Cubic Nd4FeGa12 from first principles

The starting structure is that of Tb4FeGa6Ge6 (Im-3m), with Tb replaced by Nd, and Ge replaced by Ga.

Method
VASP relaxed the atoms and the lattice in PBE, with PBE PAW potentials (Fe_pv, Ga_d, Nd_3), a 520 eV cutoff, Gaussian smearing of 0.1 eV and 4×4×4 k-points along the computed cell's own vectors. The spins are collinear and spin–orbit coupling is left out, so no moment has an orbital part. An atom's moment is the part within a sphere round it, so the atoms' moments needn't add up to the cell's. In a test, such moments on V to Ni lay typically 0.2 to 0.4 μB from measured ordered moments.

Computing times, on virtual CPUs of a shared server
Method | k-points | Work | Runs | Total CPU time
PBE (VASP) | 4×4×4 | 1 cell of 17 atoms, relaxed | 2 | 30 min
A total includes any relaxation, mostly from another method's geometry, and further runs for band edges, spin states, other properties or references, whose cells and meshes can differ.

The 4f electrons of Nd are frozen in the core, as in Nd³⁺, so no computed moment includes theirs. By Hund's rules the free ion has 3.27 μB, from spin and orbit together, and a crystal's field can lower that. The PBE formation energy is against the pure elements, each relaxed by the same method, and has no fitted corrections. In a test on known compounds, such values lay typically 0.05 eV per atom from measured enthalpies, and over 0.18 in one case of ten. It doesn't show whether the crystal is stable against other compounds.

Structure
The crystal is cubic, Im-3m (No. 229), with a = 8.771 Å. These and the sites are of the conventional cell, and the computed one has 17 atoms.

Element | Site | Position | Spin moment in PBE, without the 4f electrons of Nd (μB)
Fe | 2a | 0, 0, 0 | 1.89
Ga | 12d | 0, 1/4, 1/2 | 0.01
Ga | 12e | 0, 0, 0.2853 | −0.01
Nd | 8c | 1/4, 1/4, 1/4 | 0.00

Results
Net spin moment of the 17-atom cell, without the 4f electrons of Nd: PBE gives 1.91 μB
Formation energy: PBE gives −0.534 eV/atom
Volume: PBE gives 19.85 Å³ per atom

In PBE the state given has parallel spins, and no gap or one of under 0.1 eV. Its spins started with sizes of 3 μB on Fe. The crystal was relaxed from a start with parallel spins. No other order was tried, so the true one is left open. The relaxation kept the symmetry of the atoms and their starting spins. Any distortions of under 0.02 Å were then averaged out.